Sr2PbTiO6 (P4mm)

Sr2PbTiO6 was derived from Sr2ZrTiO6 (P4mm) by replacing Zr by Pb.

Method
Structure relaxed by PBE in the program Quantum ESPRESSO. Also run on that structure: the hybrid PBE0 (VASP). Relaxed separately: the machine-learned potential SevenNet-l3i5.

Computing times, on virtual CPUs of a shared server
Method | k-points | One run
PBE (Quantum ESPRESSO) | 7×7×3 | 2.6 min on 4 CPUs
PBE0 (VASP) | 4×4×2 | not given
SevenNet-l3i5 | n/a | 1.3 s on 1 CPU
One run is the wall time to compute the 10-atom cell from scratch, at fixed geometry with those k-points, plus any analysis of its bands, orbitals and charges, which differs between methods.

The cell's proportions changed by 23% as it relaxed. Spin-orbit coupling is left out of the properties listed below, though the crystal holds Pb.

Properties
Band gap (eV): PBE gives 0.55, PBE0 gives 2.64
Formation energy (eV/atom): PBE gives −2.337, SevenNet-l3i5 gives −2.375
Volume per atom (Å³): PBE gives 15.09, SevenNet-l3i5 gives 15.06
Bulk modulus (GPa): SevenNet-l3i5 gives 57
Harmonic-mean electron mass (m_e): PBE gives 0.343
Harmonic-mean hole mass (m_e): PBE gives 1.57

In PBE the gap is indirect; the valence edge is mainly O p; the conduction edge is mainly O p and Pb s. mBJ in the program VASP has no result, as it failed a test of convergence.

Stability
At 0 K, SevenNet-l3i5 finds no imaginary vibration in a supercell of 40 atoms.

Structure
The crystal is tetragonal (P4mm). Its primitive cell in JSON:
{"lattice_angstrom": [[3.9136, 0.0, 0.0], [0.0, 3.9136, 0.0], [0.0, 0.0, 9.852]], "species": ["O", "O", "O", "O", "O", "O", "Ti", "Sr", "Sr", "Pb"], "fractional": [[0.5, 0.0, 0.2321], [0.0, 0.5, 0.2321], [0.5, 0.0, 0.6854], [0.0, 0.5, 0.6854], [0.0, 0.0, 0.9876], [0.0, 0.0, 0.4502], [0.0, 0.0, 0.2734], [0.5, 0.5, 0.0715], [0.5, 0.5, 0.5205], [0.0, 0.0, 0.7739]]}